Relaxed structures: InGa4P5

In InGa4P5, every P atom was replaced by N, As or Sb. Each began in the structure of InGa4P5, and the atoms and the lattice relaxed within its symmetry.

InGa4As5 (Imm2), held on the lattice of InGa4P5, relaxed in PBE (VASP):
{"group": "Imm2", "cell": {"a": 3.953, "b": 19.792, "c": 5.596}, "sites": [["As", "2b", 0, 0.5, 0.2179], ["As", "4d", 0, 0.1071, 0.2576], ["As", "4d", 0, 0.3004, 0.2574], ["Ga", "4d", 0, 0.2035, 0.0006], ["Ga", "4d", 0, 0.3968, 0.9991], ["In", "2a", 0, 0, 0.0027]]}
